Relaxed structures: CdZnSe2

Biaxial strain was applied to CdZnSe2 in the (0001) plane. Positive strain is tensile. The atoms and the rest of the lattice relaxed, so that the only stress is the imposed one.

CdZnSe2 (P3m1), -0.5% biaxial strain in the (0001) plane, relaxed in PBEsol (VASP):
{"group": "P3m1", "cell": {"a": 4.108, "c": 6.864}, "sites": [["Cd", "1c", "2/3", "1/3", 0.5074], ["Se", "1b", "1/3", "2/3", 0.3541], ["Se", "1c", "2/3", "1/3", 0.8897], ["Zn", "1b", "1/3", "2/3", 0.9988]]}

CdZnSe2 (P3m1), +0.5% biaxial strain in the (0001) plane, relaxed in PBEsol (VASP):
{"group": "P3m1", "cell": {"a": 4.149, "c": 6.813}, "sites": [["Cd", "1c", "2/3", "1/3", 0.5051], ["Se", "1b", "1/3", "2/3", 0.3561], ["Se", "1c", "2/3", "1/3", 0.8911], ["Zn", "1b", "1/3", "2/3", 0.9977]]}

CdZnSe2 (P3m1), +1% biaxial strain in the (0001) plane, relaxed in PBEsol (VASP):
{"group": "P3m1", "cell": {"a": 4.17, "c": 6.789}, "sites": [["Cd", "1c", "2/3", "1/3", 0.504], ["Se", "1b", "1/3", "2/3", 0.357], ["Se", "1c", "2/3", "1/3", 0.8917], ["Zn", "1b", "1/3", "2/3", 0.9972]]}

CdZnSe2 (P3m1), +1% biaxial strain in the (0001) plane, other dimensions held, relaxed in PBEsol (VASP):
{"group": "P3m1", "cell": {"a": 4.17, "c": 6.839}, "sites": [["Cd", "1c", "2/3", "1/3", 0.5046], ["Se", "1b", "1/3", "2/3", 0.3564], ["Se", "1c", "2/3", "1/3", 0.8909], ["Zn", "1b", "1/3", "2/3", 0.998]]}
